Relaxed structures: Sc4Se3Te3

One point defect at a time was put into Sc4Se3Te3: Se vacancy (site 1 of 2); Te vacancy (site 1 of 2). The perfect cell has 30 atoms. Its lattice was held, and the atoms relaxed.

Sc4Se3Te3 (P1), relaxed in PBEsol (VASP):
30
Lattice="3.3753 -3.3815 6.4362 -2.3806 6.763 6.5326 -8.1365 -3.3815 6.6291" pbc="T T T"
Te 0.078 0.257 4.628
Se -3.973 -0.194 5.127
Sc -0.424 -2.18 6.019
Se -2.381 2.867 6.532
Sc -4.335 -2.179 7.047
Se -0.788 -0.194 7.937
Se -6.543 -3.575 8.034
Te 0.915 -3.125 8.342
Te -4.841 0.256 8.438
Sc -1.467 -4.648 9.103
Sc -1.467 2.115 9.103
Sc -7.223 -1.266 9.2
Te -3.57 -2.865 9.799
Te -3.57 3.898 9.799
Sc 0.08 -1.265 10.398
Sc -5.676 -4.647 10.494
Sc -5.676 2.116 10.494
Te -2.303 0.257 11.161
Te -8.059 3.638 11.257
Se -0.597 3.187 11.564
Se -6.353 -0.194 11.66
Sc -2.805 -2.18 12.551
Sc -8.561 1.201 12.648
Se -4.761 -3.895 13.065
Se -4.761 2.867 13.065
Sc -0.96 1.202 13.483
Sc -6.715 -2.179 13.579
Se -3.168 -0.194 14.47
Te -7.221 0.256 14.971
Te -5.951 -2.865 16.331

A neutral Se vacancy (site 1 of 2) in Sc4Se3Te3 (P1), 30-atom cell, spin-polarized, relaxed in PBEsol (VASP):
29
Lattice="3.3753 -3.3815 6.4362 -2.3806 6.763 6.5326 -8.1365 -3.3815 6.6291" pbc="T T T"
Te -0.249 0.343 4.653
Sc -0.326 -2.204 6.166
Se -2.118 2.95 6.557
Sc -4.53 -2.39 7.214
Te -4.913 0.306 7.903
Se -6.814 -3.647 7.979
Se -0.474 -0.189 8.077
Te 0.279 -3.444 8.743
Sc -1.33 2.058 9.255
Sc -6.698 -1.472 9.512
Te -8.62 0.699 9.735
Te -3.468 3.78 9.827
Te -3.869 -2.81 9.899
Sc -5.863 2.088 10.279
Sc 0.871 -1.103 10.353
Sc -6.053 -4.668 10.467
Te -1.76 -0.1 11.161
Te -7.997 3.914 11.257
Se -0.605 3.165 11.721
Se -5.852 -0.25 11.773
Sc -3.539 -1.847 12.574
Sc -8.36 1.316 12.649
Se -4.888 2.968 12.812
Se -5.087 -3.96 12.954
Sc -6.81 -2.123 13.506
Sc -0.859 1.226 13.567
Se -3.16 -0.032 14.404
Te -7.149 0.294 15.05
Sc -4.615 1.942 15.224

A neutral Te vacancy (site 1 of 2) in Sc4Se3Te3 (P1), 30-atom cell, relaxed in PBEsol (VASP):
29
Lattice="3.3753 -3.3815 6.4362 -2.3806 6.763 6.5326 -8.1365 -3.3815 6.6291" pbc="T T T"
Se -4.198 -0.082 5.249
Sc -0.027 -2.272 6.231
Se -2.382 2.827 6.876
Sc -4.417 -2.127 7.032
Se -1.033 -0.186 7.454
Se -6.648 -3.487 8.03
Te -5.461 0.098 8.647
Te 1.084 -3.143 8.681
Sc -7.948 -1.341 8.949
Sc -1.45 -4.719 9.221
Sc -1.017 2.098 9.22
Te -3.492 -2.767 9.725
Sc -0.763 -1.357 9.922
Te 1.481 0.491 9.867
Te -2.755 4.377 9.923
Sc -5.678 -4.774 10.236
Sc -4.795 2.376 10.471
Te -2.505 0.533 11.211
Te -7.538 3.213 11.175
Se -7.243 -0.995 11.47
Se -0.069 3.164 11.655
Sc -2.906 -2.065 12.626
Sc -8.665 1.031 12.662
Se -5.048 -3.812 12.841
Se -4.535 3.021 13.131
Sc -0.68 1.372 13.515
Sc -6.907 -2.237 13.675
Se -2.602 -0.03 14.575
Te -6.82 0.392 14.774
